Computed properties of Ag3HfBr7 (Cm)

This crystal was modelled from Ag3HfF7 (Cm) by replacing F by Br.

Method
VASP relaxed the cell in PBEsol, with PBE PAW potentials (Br, Ag, Hf_pv), a 520 eV cutoff, Gaussian smearing of 0.02 eV. That geometry also served for the hybrid HSE06 (VASP) and r2SCAN (VASP). A copy was also relaxed with the machine-learned potential SevenNet-l3i5.

Computing times, on virtual CPUs of a shared AMD EPYC server
Method | k-points | One run
PBEsol (VASP) | 5×5×4 | 3.2 min on 4 CPUs
r2SCAN (VASP) | 5×5×4 | 6 min on 6 CPUs
SCAN+rVV10 (VASP) | 5×5×4 | 7.7 min on 6 CPUs
HSE06 (VASP) | 3×3×2 | 5.2 min on 16 CPUs
SevenNet-l3i5 | n/a | under 1 s on 1 CPU
One run is the wall time to compute the 11-atom cell from scratch, at fixed geometry with those k-points, plus any analysis of its bands, orbitals and charges, which differs between methods.

An atom moved by 1.9 Å as the cell relaxed, so its bonds may not be those that it was built with. The cell's proportions changed by 70% as it relaxed. The formation energy's elemental references include the Br2 molecule.

Structure
The crystal is monoclinic, Cm (No. 8), with a = 8.909 Å, b = 9.805 Å, c = 8.325 Å, β = 102.6°. Its sites are Br 2a (0.910, 0, 0.194), 2a (0.179, 0, 0.720), 2a (0.347, 0, 0.256), 4b (0.189, 0.317, 0.430), 4b (0.059, 0.310, 0.972); Ag 2a (0.107, 0, 0.000), 4b (0.484, 0.353, 0.514); Hf 2a (0.607, 0, 0.177). Hf has 6 Br at 2.50 to 2.74 Å.

Stability
At 0 K, SevenNet-l3i5 finds it unstable, with imaginary vibration at the zone centre (down to 28i cm⁻¹).

Properties
Property | Method and value
Band gap (eV) | PBEsol gives 2.26, HSE06 gives 3.55, r2SCAN gives 2.68
Formation energy (eV/atom) | PBEsol gives −0.882, SevenNet-l3i5 gives −0.903
Volume per atom (Å³) | PBEsol gives 32.26, SevenNet-l3i5 gives 36.73
Harmonic-mean hole mass (m_e) | PBEsol gives 1.54, r2SCAN gives 1.61

In PBEsol the gap is indirect; the valence edge is mainly Br p and Ag d.